Relaxed structures: Al3AsSb2

Biaxial strain was applied to Al3AsSb2 in the (11-20) plane. Positive strain is tensile. Indices refer to the conventional cell of the ordered crystal (P3m1). On the cubic axes of the simpler crystal in which As and Sb aren't told apart, (11-20) is of the type {110}. The atoms and the rest of the lattice relaxed, so that the only stress is the imposed one.

Al3AsSb2 (P3m1), -3% biaxial strain in the (11-20) plane, relaxed in PBE (VASP):
{"group": "Cm", "cell": {"a": 7.213, "b": 4.383, "c": 10.194, "beta": 90.0}, "sites": [["Al", "2a", 0.0012, 0, 0.9848], ["Al", "2a", 0.1686, 0.5, 0.6795], ["Al", "2a", 0.3383, 0, 0.3321], ["As", "2a", 0.1639, 0.5, 0.9196], ["Sb", "2a", 0.3291, 0, 0.5904], ["Sb", "2a", 0.4988, 0.5, 0.2437]]}

Al3AsSb2 (P3m1), -1.5% biaxial strain in the (11-20) plane, relaxed in PBE (VASP):
{"group": "Cm", "cell": {"a": 7.325, "b": 4.335, "c": 10.352, "beta": 90.0}, "sites": [["Al", "2a", 0.0005, 0, 0.9858], ["Al", "2a", 0.1677, 0.5, 0.68], ["Al", "2a", 0.3354, 0, 0.3329], ["As", "2a", 0.1655, 0.5, 0.9184], ["Sb", "2a", 0.3316, 0, 0.5898], ["Sb", "2a", 0.4992, 0.5, 0.2432]]}

Al3AsSb2 (P3m1), +1.5% biaxial strain in the (11-20) plane, relaxed in PBE (VASP):
{"group": "Cm", "cell": {"a": 7.548, "b": 4.258, "c": 10.667, "beta": 90.0}, "sites": [["Al", "2a", 0.0003, 0, 0.0126], ["Al", "2a", 0.1682, 0.5, 0.6659], ["Al", "2a", 0.3344, 0, 0.3193], ["As", "2a", 0.3325, 0, 0.0837], ["Sb", "2a", 0.1654, 0.5, 0.4112], ["Sb", "2a", 0.4992, 0.5, 0.7574]]}

Al3AsSb2 (P3m1), +3% biaxial strain in the (11-20) plane, relaxed in PBE (VASP):
{"group": "Cm", "cell": {"a": 7.66, "b": 4.226, "c": 10.825, "beta": 90.0}, "sites": [["Al", "2a", 0.0003, 0, 0.0123], ["Al", "2a", 0.1694, 0.5, 0.6654], ["Al", "2a", 0.3356, 0, 0.3188], ["As", "2a", 0.332, 0, 0.0844], ["Sb", "2a", 0.1644, 0.5, 0.4115], ["Sb", "2a", 0.4983, 0.5, 0.7577]]}

Al3AsSb2 (P3m1), +3% biaxial strain in the (11-20) plane, other dimensions held, relaxed in PBE (VASP):
{"group": "Cm", "cell": {"a": 7.66, "b": 4.294, "c": 10.825, "beta": 90.0}, "sites": [["Al", "2a", 0.0001, 0, 0.0123], ["Al", "2a", 0.1683, 0.5, 0.6658], ["Al", "2a", 0.3348, 0, 0.3194], ["As", "2a", 0.3326, 0, 0.0844], ["Sb", "2a", 0.1653, 0.5, 0.4111], ["Sb", "2a", 0.4989, 0.5, 0.7571]]}
